Relaxed structures from a DFT study of Sb on Al's site in Al2O3 (R-3c)

They can include metastable forms and reference structures, such as a clean host or a free molecule. Learned potentials proposed many of the starting structures, and made any amorphous part.

A periodic cell (Al31O48Sb, charge +2), relaxed in r2SCAN:
80
Lattice="-4.7595 -8.2436 0 -9.5189 0 0 -4.7595 -2.7479 -8.6638" pbc="T T T"
Al -9.545 -8.189 -8.47
Al -7.171 -4.176 -8.468
Al -11.832 -4.127 -8.469
Al -14.276 -8.244 -8.432
O -13.363 -9.621 -7.585
O -8.583 -9.553 -7.594
O -11.168 -8.379 -7.572
O -15.925 -8.347 -7.585
O -13.54 -6.765 -7.584
O -8.792 -6.754 -7.592
O -10.968 -5.496 -7.591
O -6.193 -5.488 -7.574
O -13.493 -4.277 -7.593
O -8.79 -4.239 -7.592
O -6.471 -2.66 -7.595
O -11.187 -2.623 -7.573
Al -11.876 -6.861 -6.745
Al -7.155 -6.859 -6.745
Al -9.517 -2.772 -6.745
Sb -4.76 -2.75 -6.738
Al -9.516 -5.496 -6.26
Al -16.552 -9.552 -6.245
Al -12.004 -9.564 -6.245
Al -14.27 -5.619 -6.245
O -14.971 -9.73 -5.405
O -10.288 -9.732 -5.4
O -12.644 -8.106 -5.405
O -7.874 -8.141 -5.421
O -15.214 -6.901 -5.405
O -10.441 -6.872 -5.424
O -12.627 -5.6 -5.42
O -7.862 -5.61 -5.424
O -5.464 -4.054 -5.402
O -10.248 -4.009 -5.424
O -8.049 -2.752 -5.42
O -12.797 -2.71 -5.402
Al -9.506 -8.203 -4.553
Al -11.868 -4.151 -4.553
Al -7.177 -4.134 -4.554
Al -14.276 -8.245 -4.541
Al -11.899 -6.873 -4.086
Al -7.135 -6.872 -4.087
Al -9.517 -2.747 -4.086
Al -4.757 -2.748 -3.936
O -10.972 -8.25 -3.257
O -8.784 -6.978 -3.251
O -11.168 -5.39 -3.252
O -6.406 -5.381 -3.258
O -8.599 -4.121 -3.251
O -11.172 -2.859 -3.258
O -6.213 -8.244 -3.244
O -13.548 -6.983 -3.243
O -3.828 -4.131 -3.246
O -6.418 -2.863 -3.246
O -8.789 -1.261 -3.244
O -4.025 -1.251 -3.247
Al -9.517 -5.497 -2.416
Al -4.758 -5.509 -2.418
Al -7.147 -1.369 -2.417
Al -2.366 -1.37 -2.418
Al -14.276 -8.245 -1.925
Al -9.51 -8.24 -1.924
Al -11.895 -4.131 -1.925
Al -7.145 -4.12 -1.924
O -12.63 -8.352 -1.062
O -7.862 -8.363 -1.085
O -10.235 -6.761 -1.089
O -5.489 -6.768 -1.064
O -12.825 -5.497 -1.086
O -8.063 -5.488 -1.088
O -10.252 -4.245 -1.089
O -5.491 -4.23 -1.094
O -7.864 -2.633 -1.085
O -3.109 -2.644 -1.094
O -10.432 -1.375 -1.064
O -5.672 -1.375 -1.094
Al -11.867 -6.857 -0.283
Al -7.163 -6.854 -0.282
Al -9.52 -2.783 -0.282
Al -4.757 -2.749 -0.244

A periodic cell (Al31O48Sb), relaxed in r2SCAN:
80
Lattice="-4.7595 -8.2436 0 -9.5189 0 0 -4.7595 -2.7479 -8.6638" pbc="T T T"
Al -9.528 -8.168 -8.452
Al -11.825 -4.153 -8.451
Al -7.199 -4.171 -8.453
Al -14.276 -8.246 -8.43
O -13.436 -9.582 -7.561
O -8.419 -9.288 -7.584
O -11.163 -8.384 -7.572
O -15.853 -8.301 -7.562
O -13.537 -6.851 -7.562
O -8.767 -6.715 -7.599
O -10.947 -5.538 -7.599
O -6.193 -5.48 -7.572
O -13.352 -4.553 -7.584
O -8.836 -4.238 -7.599
O -6.779 -2.651 -7.586
O -11.194 -2.627 -7.573
Sb -4.755 -2.748 -7.034
Al -11.888 -6.883 -6.741
Al -7.131 -6.857 -6.742
Al -9.531 -2.751 -6.741
Al -9.517 -5.497 -6.265
Al -16.601 -9.555 -6.234
Al -11.978 -9.604 -6.236
Al -14.249 -5.575 -6.235
O -14.993 -9.725 -5.386
O -10.322 -9.705 -5.361
O -12.635 -8.126 -5.385
O -7.855 -8.109 -5.387
O -15.2 -6.883 -5.385
O -10.432 -6.876 -5.421
O -12.61 -5.63 -5.386
O -7.865 -5.6 -5.422
O -5.469 -4.091 -5.361
O -10.254 -4.015 -5.422
O -8.085 -2.753 -5.387
O -12.757 -2.694 -5.359
Al -9.519 -8.237 -4.573
Al -11.888 -4.125 -4.573
Al -7.142 -4.129 -4.573
Al -14.276 -8.245 -4.544
Al -11.895 -6.869 -4.083
Al -7.14 -6.871 -4.083
Al -9.515 -2.752 -4.083
Al -4.757 -2.749 -4.119
O -8.799 -6.977 -3.257
O -11.157 -5.38 -3.257
O -8.594 -4.135 -3.258
O -3.826 -4.111 -3.261
O -6.402 -2.874 -3.261
O -4.043 -1.262 -3.261
O -10.992 -8.237 -3.226
O -6.212 -8.241 -3.228
O -13.546 -6.987 -3.227
O -6.409 -5.404 -3.227
O -11.15 -2.854 -3.226
O -8.793 -1.262 -3.227
Al -9.517 -5.497 -2.416
Al -4.74 -5.49 -2.422
Al -7.14 -1.394 -2.421
Al -2.392 -1.365 -2.422
Al -14.277 -8.245 -1.901
Al -9.533 -8.242 -1.945
Al -11.885 -4.112 -1.945
Al -7.132 -4.139 -1.945
O -7.892 -8.363 -1.132
O -10.247 -6.756 -1.094
O -12.811 -5.472 -1.132
O -8.062 -5.501 -1.095
O -10.24 -4.235 -1.094
O -5.483 -4.23 -1.097
O -7.848 -2.657 -1.133
O -3.111 -2.638 -1.096
O -5.678 -1.38 -1.096
O -12.641 -8.351 -1.025
O -5.483 -6.775 -1.026
O -10.428 -1.366 -1.026
Al -7.194 -6.88 -0.249
Al -11.875 -6.816 -0.248
Al -9.48 -2.795 -0.248
Al -4.757 -2.749 -0.248

A periodic cell (Al31O48Sb, charge -2), relaxed in r2SCAN:
80
Lattice="-4.7595 -8.2436 0 -9.5189 0 0 -4.7595 -2.7479 -8.6638" pbc="T T T"
Al -9.52 -8.151 -8.47
Al -11.805 -4.173 -8.469
Al -7.216 -4.183 -8.468
Al -14.275 -8.251 -8.404
O -13.439 -9.582 -7.553
O -8.388 -9.251 -7.608
O -11.151 -8.387 -7.566
O -15.845 -8.306 -7.552
O -13.537 -6.863 -7.553
O -8.758 -6.71 -7.588
O -10.942 -5.554 -7.588
O -6.198 -5.481 -7.565
O -13.327 -4.605 -7.61
O -8.845 -4.243 -7.588
O -6.829 -2.653 -7.598
O -11.192 -2.641 -7.566
Sb -4.748 -2.752 -7.501
Al -11.902 -6.898 -6.716
Al -7.115 -6.875 -6.714
Al -9.527 -2.738 -6.714
Al -9.516 -5.503 -6.258
Al -16.667 -9.614 -6.196
Al -11.902 -9.638 -6.193
Al -14.259 -5.501 -6.197
O -14.993 -9.728 -5.374
O -12.638 -8.136 -5.374
O -7.861 -8.109 -5.377
O -15.192 -6.891 -5.373
O -10.43 -6.869 -5.41
O -12.598 -5.635 -5.378
O -7.875 -5.613 -5.412
O -10.242 -4.029 -5.412
O -8.088 -2.768 -5.376
O -10.384 -9.633 -5.236
O -5.506 -4.193 -5.235
O -12.656 -2.686 -5.234
Al -14.275 -8.252 -4.468
Al -9.527 -8.241 -4.547
Al -11.88 -4.125 -4.549
Al -7.141 -4.145 -4.548
Al -4.754 -2.756 -4.293
Al -11.904 -6.875 -4.069
Al -7.131 -6.887 -4.07
Al -9.509 -2.747 -4.069
O -10.972 -8.201 -3.199
O -6.219 -8.25 -3.214
O -13.541 -6.981 -3.219
O -8.789 -6.97 -3.242
O -11.149 -5.396 -3.243
O -6.451 -5.414 -3.201
O -8.608 -4.143 -3.243
O -3.821 -4.124 -3.248
O -11.121 -2.894 -3.197
O -6.406 -2.881 -3.249
O -8.783 -1.274 -3.217
O -4.041 -1.26 -3.245
Al -4.757 -5.491 -2.45
Al -2.386 -1.391 -2.451
Al -9.515 -5.504 -2.396
Al -7.124 -1.388 -2.449
Al -9.522 -8.26 -1.947
Al -11.9 -4.116 -1.947
Al -7.122 -4.131 -1.948
Al -14.278 -8.251 -1.614
O -12.479 -8.355 -1.115
O -7.888 -8.368 -1.131
O -10.218 -6.763 -1.075
O -5.568 -6.641 -1.119
O -12.806 -5.48 -1.135
O -8.074 -5.483 -1.076
O -10.253 -4.269 -1.075
O -5.483 -4.205 -1.084
O -7.85 -2.666 -1.135
O -3.138 -2.661 -1.082
O -10.501 -1.516 -1.119
O -5.647 -1.4 -1.083
Al -7.219 -6.868 -0.238
Al -11.844 -6.809 -0.242
Al -9.481 -2.835 -0.243
Al -4.756 -2.755 -0.238

A periodic cell (Al31O48Sb, charge -4), relaxed in r2SCAN:
80
Lattice="-4.7595 -8.2436 0 -9.5189 0 0 -4.7595 -2.7479 -8.6638" pbc="T T T"
Al -11.781 -4.154 -8.484
Al -14.323 -8.235 -8.433
Al -9.548 -8.162 -8.417
Al -7.066 -4.151 -8.292
O -11.676 -10.634 -7.572
O -13.545 -9.538 -7.569
O -8.396 -9.16 -7.579
O -15.843 -8.363 -7.561
O -11.192 -8.265 -7.574
O -13.559 -6.893 -7.582
O -8.776 -6.69 -7.577
O -6.254 -5.739 -7.597
O -10.883 -5.516 -7.595
O -13.188 -4.718 -7.628
O -8.786 -4.213 -7.566
Sb -4.926 -3.024 -7.564
O -11.199 -2.655 -7.576
Al -11.945 -6.809 -6.755
Al -7.158 -6.997 -6.724
Al -9.529 -2.706 -6.73
Al -9.506 -5.496 -6.264
Al -16.763 -9.678 -6.242
Al -11.897 -9.561 -6.184
Al -14.349 -5.444 -6.249
O -15.046 -9.739 -5.38
O -12.653 -8.109 -5.378
O -7.876 -8.124 -5.36
O -15.211 -6.902 -5.366
O -10.437 -6.855 -5.407
O -12.629 -5.629 -5.387
O -7.89 -5.619 -5.384
O -10.251 -4.031 -5.431
O -8.097 -2.752 -5.387
O -10.366 -9.64 -5.255
O -12.716 -2.725 -5.251
O -5.526 -4.245 -5.103
Al -11.901 -4.134 -4.564
Al -14.297 -8.251 -4.48
Al -9.539 -8.242 -4.547
Al -7.177 -4.134 -4.534
Al -4.774 -2.768 -4.289
Al -11.925 -6.875 -4.091
Al -7.131 -6.879 -4.075
Al -9.537 -2.736 -4.092
O -11.159 -5.409 -3.266
O -8.624 -4.131 -3.259
O -11.169 -2.933 -3.274
O -8.741 -1.271 -3.317
O -10.969 -8.203 -3.218
O -6.231 -8.242 -3.23
O -13.554 -6.974 -3.22
O -8.795 -6.969 -3.242
O -6.475 -5.424 -3.153
O -3.828 -4.125 -3.225
O -6.413 -2.867 -3.243
O -4.035 -1.26 -3.239
Al -7.141 -1.375 -2.464
Al -9.533 -5.501 -2.409
Al -4.758 -5.491 -2.425
Al -2.369 -1.404 -2.428
Al -11.907 -4.11 -1.956
Al -9.498 -8.256 -1.938
Al -7.109 -4.121 -1.943
Al -14.31 -8.27 -1.585
O -10.374 -1.647 -1.42
O -7.827 -2.659 -1.171
O -12.486 -8.354 -1.146
O -7.848 -8.349 -1.131
O -10.247 -6.769 -1.101
O -5.565 -6.625 -1.094
O -12.805 -5.473 -1.145
O -8.094 -5.466 -1.103
O -10.258 -4.287 -1.114
O -5.467 -4.186 -1.077
O -3.093 -2.639 -1.079
O -5.62 -1.386 -1.079
Al -9.505 -2.805 -0.265
Al -11.897 -6.807 -0.209
Al -7.249 -6.808 -0.245
Al -4.694 -2.73 -0.226

A periodic cell (Al31O48Sb, charge -3, atomic moments summing to 0.6 μB), relaxed in r2SCAN:
80
Lattice="-4.7595 -8.2436 0 -9.5189 0 0 -4.7595 -2.7479 -8.6638" pbc="T T T"
Al -9.549 -8.13 -8.47
Al -14.28 -8.281 -8.419
Al -7.2 -4.175 -8.437
Al -11.883 -4.102 -8.426
O -13.432 -9.572 -7.558
O -8.395 -9.134 -7.599
O -11.159 -8.367 -7.573
O -15.838 -8.301 -7.563
O -13.546 -6.935 -7.554
O -8.791 -6.68 -7.592
O -10.973 -5.518 -7.583
O -6.236 -5.523 -7.569
O -13.406 -4.743 -7.607
O -8.848 -4.24 -7.582
O -6.858 -2.655 -7.602
O -11.092 -2.591 -7.581
Sb -4.57 -2.768 -7.515
Al -11.923 -6.893 -6.73
Al -7.144 -6.9 -6.729
Al -9.484 -2.722 -6.717
Al -9.526 -5.492 -6.266
Al -11.85 -9.662 -6.225
Al -16.675 -9.644 -6.213
Al -14.296 -5.513 -6.2
O -14.989 -9.727 -5.372
O -12.621 -8.154 -5.377
O -7.856 -8.113 -5.375
O -15.201 -6.899 -5.371
O -10.429 -6.865 -5.423
O -12.609 -5.639 -5.383
O -7.881 -5.615 -5.41
O -10.239 -4.026 -5.402
O -8.08 -2.766 -5.374
O -10.349 -9.647 -5.254
O -5.507 -4.182 -5.246
O -12.621 -2.671 -5.159
Al -9.523 -8.243 -4.556
Al -7.136 -4.145 -4.554
Al -14.268 -8.259 -4.475
Al -11.876 -4.139 -4.539
Al -4.745 -2.757 -4.3
Al -11.903 -6.885 -4.089
Al -7.128 -6.891 -4.076
Al -9.513 -2.746 -4.074
O -8.785 -6.967 -3.253
O -11.151 -5.402 -3.255
O -6.405 -2.879 -3.252
O -6.218 -8.254 -3.216
O -10.945 -8.204 -3.24
O -13.546 -6.972 -3.248
O -6.45 -5.41 -3.206
O -8.606 -4.142 -3.247
O -3.825 -4.127 -3.244
O -11.11 -2.898 -3.172
O -8.782 -1.28 -3.229
O -4.04 -1.258 -3.237
Al -4.758 -5.498 -2.452
Al -7.115 -1.382 -2.457
Al -9.514 -5.509 -2.403
Al -2.388 -1.386 -2.435
Al -9.526 -8.263 -1.951
Al -11.912 -4.11 -1.945
Al -7.131 -4.123 -1.947
Al -14.253 -8.256 -1.605
O -12.427 -8.306 -1.25
O -7.894 -8.365 -1.142
O -10.221 -6.758 -1.094
O -5.567 -6.642 -1.127
O -12.816 -5.473 -1.15
O -8.069 -5.494 -1.09
O -10.261 -4.283 -1.091
O -5.495 -4.191 -1.083
O -7.868 -2.654 -1.144
O -3.148 -2.654 -1.078
O -10.506 -1.514 -1.107
O -5.665 -1.388 -1.083
Al -7.212 -6.885 -0.224
Al -11.862 -6.812 -0.241
Al -9.506 -2.87 -0.25
Al -4.781 -2.724 -0.23

A periodic cell (Al31O48Sb, charge -1, atomic moments summing to 0.6 μB), relaxed in r2SCAN:
80
Lattice="-4.7595 -8.2436 0 -9.5189 0 0 -4.7595 -2.7479 -8.6638" pbc="T T T"
Al -9.515 -8.159 -8.46
Al -11.811 -4.165 -8.46
Al -7.204 -4.174 -8.459
Al -14.268 -8.247 -8.414
O -13.43 -9.582 -7.557
O -8.396 -9.263 -7.587
O -11.149 -8.385 -7.575
O -15.844 -8.303 -7.559
O -13.531 -6.854 -7.558
O -8.756 -6.71 -7.595
O -10.937 -5.548 -7.595
O -6.19 -5.479 -7.575
O -13.33 -4.582 -7.589
O -8.837 -4.24 -7.594
O -6.806 -2.653 -7.584
O -11.188 -2.635 -7.573
Sb -4.75 -2.75 -7.344
Al -11.89 -6.891 -6.729
Al -7.116 -6.867 -6.729
Al -9.523 -2.743 -6.728
Al -9.51 -5.5 -6.26
Al -16.633 -9.591 -6.204
Al -11.926 -9.623 -6.205
Al -14.25 -5.53 -6.207
O -14.986 -9.727 -5.383
O -12.631 -8.131 -5.383
O -7.849 -8.106 -5.378
O -15.191 -6.887 -5.383
O -10.426 -6.871 -5.414
O -12.596 -5.637 -5.378
O -7.864 -5.608 -5.415
O -10.239 -4.023 -5.415
O -8.084 -2.759 -5.377
O -10.357 -9.651 -5.288
O -5.492 -4.159 -5.289
O -12.678 -2.689 -5.282
Al -9.518 -8.24 -4.561
Al -11.878 -4.123 -4.561
Al -7.131 -4.138 -4.561
Al -14.27 -8.248 -4.534
Al -4.749 -2.752 -4.241
Al -11.892 -6.871 -4.077
Al -7.133 -6.878 -4.079
Al -9.505 -2.752 -4.077
O -3.815 -4.114 -3.254
O -6.396 -2.88 -3.255
O -4.04 -1.26 -3.253
O -10.983 -8.214 -3.202
O -6.205 -8.249 -3.225
O -13.544 -6.987 -3.225
O -8.789 -6.974 -3.247
O -11.147 -5.386 -3.249
O -6.424 -5.418 -3.203
O -8.593 -4.139 -3.248
O -11.121 -2.868 -3.2
O -8.781 -1.261 -3.225
Al -9.51 -5.5 -2.403
Al -4.739 -5.482 -2.435
Al -7.121 -1.397 -2.434
Al -2.391 -1.377 -2.435
Al -9.524 -8.25 -1.947
Al -14.269 -8.248 -1.859
Al -11.885 -4.112 -1.948
Al -7.12 -4.137 -1.949
O -12.581 -8.352 -1.066
O -7.886 -8.364 -1.131
O -10.229 -6.758 -1.083
O -5.506 -6.733 -1.068
O -12.801 -5.474 -1.133
O -8.061 -5.494 -1.084
O -10.239 -4.25 -1.084
O -5.475 -4.224 -1.088
O -7.843 -2.663 -1.134
O -3.114 -2.644 -1.088
O -10.445 -1.415 -1.067
O -5.663 -1.389 -1.088
Al -7.202 -6.874 -0.241
Al -11.854 -6.81 -0.241
Al -9.474 -2.814 -0.243
Al -4.75 -2.751 -0.244

A periodic cell (Al31O48Sb, charge +1, atomic moments summing to 0.9 μB), relaxed in r2SCAN:
80
Lattice="-4.7595 -8.2436 0 -9.5189 0 0 -4.7595 -2.7479 -8.6638" pbc="T T T"
Al -9.532 -8.175 -8.462
Al -7.189 -4.171 -8.462
Al -11.829 -4.144 -8.462
Al -14.275 -8.245 -8.429
O -13.404 -9.603 -7.573
O -8.48 -9.398 -7.585
O -11.162 -8.381 -7.573
O -15.887 -8.321 -7.574
O -13.536 -6.81 -7.574
O -8.777 -6.732 -7.595
O -10.957 -5.52 -7.594
O -6.195 -5.481 -7.573
O -13.414 -4.442 -7.584
O -8.815 -4.238 -7.594
O -11.191 -2.627 -7.573
O -6.656 -2.648 -7.586
Sb -4.756 -2.749 -6.884
Al -11.881 -6.877 -6.741
Al -7.14 -6.855 -6.741
Al -9.529 -2.76 -6.741
Al -9.517 -5.497 -6.263
Al -11.996 -9.582 -6.241
Al -16.574 -9.55 -6.241
Al -14.257 -5.601 -6.241
O -14.984 -9.727 -5.392
O -10.3 -9.724 -5.39
O -12.641 -8.119 -5.393
O -7.862 -8.122 -5.401
O -15.204 -6.891 -5.393
O -10.435 -6.876 -5.423
O -12.616 -5.62 -5.401
O -7.863 -5.605 -5.422
O -5.465 -4.065 -5.39
O -10.252 -4.013 -5.423
O -8.072 -2.752 -5.401
O -12.783 -2.704 -5.39
Al -9.513 -8.224 -4.565
Al -11.88 -4.137 -4.565
Al -7.157 -4.131 -4.565
Al -14.277 -8.245 -4.536
Al -11.897 -6.871 -4.084
Al -7.136 -6.872 -4.085
Al -9.516 -2.749 -4.084
Al -4.756 -2.749 -4.038
O -8.792 -6.979 -3.255
O -11.163 -5.383 -3.255
O -8.595 -4.129 -3.255
O -3.826 -4.12 -3.258
O -6.409 -2.869 -3.258
O -4.035 -1.257 -3.258
O -10.982 -8.245 -3.242
O -6.214 -8.243 -3.231
O -13.545 -6.984 -3.231
O -6.406 -5.391 -3.243
O -11.162 -2.855 -3.243
O -8.791 -1.263 -3.231
Al -9.516 -5.498 -2.416
Al -4.746 -5.497 -2.42
Al -7.142 -1.386 -2.419
Al -2.383 -1.367 -2.419
Al -14.277 -8.245 -1.91
Al -9.525 -8.241 -1.937
Al -11.889 -4.118 -1.937
Al -7.137 -4.132 -1.937
O -7.881 -8.363 -1.113
O -10.243 -6.757 -1.092
O -12.815 -5.481 -1.114
O -8.063 -5.497 -1.093
O -10.244 -4.24 -1.092
O -5.485 -4.232 -1.094
O -7.854 -2.649 -1.114
O -3.11 -2.64 -1.093
O -5.676 -1.377 -1.093
O -12.635 -8.353 -1.038
O -5.486 -6.771 -1.039
O -10.43 -1.369 -1.039
Al -7.181 -6.869 -0.264
Al -11.873 -6.834 -0.264
Al -9.497 -2.789 -0.263
Al -4.757 -2.749 -0.246

A periodic cell (Al31O48Sb, charge -3, atomic moments summing to 0.6 μB), relaxed in r2SCAN:
80
Lattice="-4.7595 -8.2436 0 -9.5189 0 0 -4.7595 -2.7479 -8.6638" pbc="T T T"
Al -7.295 -4.209 -8.51
Al -9.545 -8.253 -8.438
Al -14.284 -8.202 -8.423
Al -11.858 -4.206 -8.339
O -6.386 -5.574 -7.658
O -6.819 -2.707 -7.669
O -13.44 -9.578 -7.595
O -8.386 -9.291 -7.641
O -11.183 -8.421 -7.571
O -15.836 -8.305 -7.567
O -8.802 -6.764 -7.607
O -13.556 -6.741 -7.553
O -10.926 -5.677 -7.642
O -8.896 -4.269 -7.615
O -11.142 -2.59 -7.636
Sb -4.683 -3.245 -7.445
Al -7.169 -6.915 -6.76
Al -9.539 -2.736 -6.762
Al -11.924 -6.952 -6.682
O -12.629 -4.369 -6.711
Al -11.864 -9.712 -6.253
Al -16.717 -9.616 -6.261
Al -9.54 -5.545 -6.291
Al -14.246 -5.533 -6.181
O -15.022 -9.763 -5.421
O -12.655 -8.255 -5.407
O -7.897 -8.108 -5.407
O -15.235 -6.911 -5.41
O -10.451 -6.913 -5.416
O -7.913 -5.627 -5.413
O -10.273 -4.061 -5.442
O -8.11 -2.809 -5.416
O -10.382 -9.691 -5.265
O -12.702 -5.899 -5.202
O -5.536 -4.217 -5.188
O -12.725 -2.545 -5.162
Al -12.038 -4.179 -4.886
Al -14.302 -8.29 -4.585
Al -9.549 -8.281 -4.57
Al -7.188 -4.163 -4.543
Al -4.795 -2.754 -4.239
Al -7.177 -6.897 -4.109
Al -9.586 -2.798 -4.104
Al -11.921 -6.935 -4
O -6.268 -8.276 -3.285
O -8.828 -6.991 -3.262
O -11.166 -5.434 -3.251
O -8.634 -4.16 -3.252
O -3.859 -4.152 -3.302
O -11.02 -8.26 -3.191
O -13.615 -7.058 -3.213
O -6.481 -5.467 -3.178
O -11.152 -2.885 -3.21
O -6.459 -2.903 -3.221
O -8.83 -1.316 -3.241
O -4.117 -1.259 -3.225
Al -2.452 -1.408 -2.489
Al -9.555 -5.523 -2.409
Al -4.771 -5.512 -2.443
Al -7.182 -1.418 -2.382
Al -11.917 -4.137 -2.056
Al -14.32 -8.28 -1.926
Al -9.588 -8.277 -1.941
Al -7.167 -4.153 -1.931
O -7.965 -8.369 -1.152
O -12.608 -8.33 -1.157
O -12.831 -5.49 -1.185
O -10.587 -1.396 -1.179
O -10.257 -6.76 -1.106
O -8.092 -5.502 -1.072
O -5.516 -4.296 -1.109
O -10.268 -4.248 -1.101
O -7.897 -2.675 -1.076
O -3.202 -2.679 -1.149
O -5.724 -1.425 -1.068
O -5.53 -6.812 -1.047
Al -11.888 -6.825 -0.264
Al -4.802 -2.822 -0.268
Al -9.612 -2.731 -0.254
Al -7.236 -6.917 -0.245

A periodic cell (Al31O48Sb, charge -4), relaxed in r2SCAN:
80
Lattice="-4.7595 -8.2436 0 -9.5189 0 0 -4.7595 -2.7479 -8.6638" pbc="T T T"
Al -7.287 -4.199 -8.495
Al -9.552 -8.263 -8.432
Al -14.282 -8.22 -8.423
Al -11.85 -4.19 -8.335
O -10.918 -5.7 -7.68
O -6.473 -5.635 -7.732
O -6.791 -2.697 -7.673
O -11.112 -2.562 -7.659
O -13.436 -9.579 -7.588
O -8.398 -9.275 -7.628
O -11.194 -8.414 -7.574
O -15.826 -8.311 -7.567
O -13.56 -6.764 -7.557
O -8.821 -6.77 -7.607
O -8.902 -4.263 -7.615
Sb -14.126 -3.356 -7.45
Al -7.187 -6.938 -6.777
Al -9.534 -2.728 -6.757
Al -11.941 -6.933 -6.69
O -12.435 -4.334 -6.667
Al -11.843 -9.723 -6.268
Al -16.745 -9.634 -6.274
Al -9.546 -5.546 -6.305
Al -14.302 -5.486 -6.153
O -15.032 -9.761 -5.422
O -12.656 -8.257 -5.412
O -7.908 -8.115 -5.406
O -15.253 -6.908 -5.416
O -10.467 -6.905 -5.424
O -7.923 -5.627 -5.414
O -10.243 -4.058 -5.421
O -8.102 -2.8 -5.413
O -10.366 -9.702 -5.283
O -12.74 -5.891 -5.201
O -5.556 -4.245 -5.059
O -12.722 -2.538 -5.129
Al -12.024 -4.175 -4.893
Al -14.31 -8.286 -4.588
Al -9.563 -8.282 -4.575
Al -7.213 -4.163 -4.524
Al -4.805 -2.763 -4.239
Al -7.186 -6.9 -4.114
Al -9.586 -2.789 -4.104
Al -11.938 -6.931 -4.006
O -6.273 -8.277 -3.285
O -8.834 -6.985 -3.266
O -11.166 -5.439 -3.252
O -8.641 -4.159 -3.251
O -3.844 -4.147 -3.284
O -11.005 -8.26 -3.227
O -13.642 -7.048 -3.23
O -11.136 -2.875 -3.187
O -6.468 -2.886 -3.207
O -8.837 -1.308 -3.249
O -4.121 -1.252 -3.225
O -6.511 -5.489 -3.143
Al -2.452 -1.402 -2.478
Al -9.559 -5.523 -2.402
Al -4.781 -5.505 -2.444
Al -7.189 -1.407 -2.38
Al -11.917 -4.136 -2.054
Al -14.305 -8.277 -1.901
Al -9.587 -8.272 -1.947
Al -7.168 -4.153 -1.928
O -12.564 -8.264 -1.267
O -7.966 -8.366 -1.156
O -12.834 -5.482 -1.181
O -3.212 -2.663 -1.165
O -10.581 -1.396 -1.163
O -10.259 -6.759 -1.112
O -5.528 -6.805 -1.055
O -8.09 -5.507 -1.064
O -5.513 -4.297 -1.118
O -10.258 -4.248 -1.107
O -7.897 -2.691 -1.1
O -5.725 -1.417 -1.069
Al -11.907 -6.832 -0.262
Al -4.8 -2.825 -0.277
Al -7.222 -6.923 -0.238
Al -9.593 -2.754 -0.211
